Tetragonal Ru2PtNi9 from first principles

Ru2PtNi9 was modelled from Fe2PtNi9 (P4/mmm; itself made from Ni3Fe by substitution) by replacing Fe by Ru.

VASP relaxed the cell in PBE, with PBE PAW potentials (Ni, Ru_pv, Pt), a 500 eV cutoff, Gaussian smearing of 0.1 eV. That geometry also served for r2SCAN (VASP) and all-electron WC (FLEUR). A copy was also relaxed with the machine-learned potential PET-OMat-S.

Computing times, on virtual CPUs of a shared server
Method | k-points | One run
PBE (VASP) | 8×8×3 | not given
WC (FLEUR) | 8×8×3 | 17 min on 4 CPUs
r2SCAN (VASP) | 8×8×3 | not given
PET-OMat-S | n/a | under 1 s on 1 CPU
One run is the wall time to compute the 12-atom cell from scratch, at fixed geometry with those k-points, plus any analysis of its bands, orbitals and charges, which differs between methods.

The density of states is a broadened average over interpolated bands, and can be 20% or more from the value at the Fermi level itself. The spins were started parallel, and another order may lie lower.

Formation energy (eV/atom): PBE gives 0.067, PET-OMat-S gives 0.071
Spin moment per atom (μB): PBE gives 0.64, r2SCAN gives 0.97, WC gives 0.55
Volume per atom (Å³): PBE gives 11.92, PET-OMat-S gives 11.78
Bulk modulus (GPa): PET-OMat-S gives 204
Density of states within 0.4 eV of E_F (states/eV per atom): PBE gives 1.55, r2SCAN gives 1.00, WC gives 1.63

It has no band gap in PBE, and the states at the Fermi level are mainly Ni d. Local-orbital PBE in the program CP2K has no result, as it didn't converge within the allowed steps.

At 0 K, PET-OMat-S finds no imaginary vibration in a supercell of 48 atoms. In PBE it is unstable against its elements.

The crystal is tetragonal (P4/mmm). Its primitive cell in POSCAR format:
Ru2PtNi9
1.0
3.6359 0 0
0 3.6359 0
0 0 10.8198
Ru Ni Pt
2 9 1
Direct
0 0 0.333
0 0 0.667
0 0.5 0.1717
0.5 0.5 0
0.5 0 0.1717
0 0.5 0.5
0.5 0.5 0.3358
0.5 0 0.5
0 0.5 0.8283
0.5 0.5 0.6642
0.5 0 0.8283
0 0 0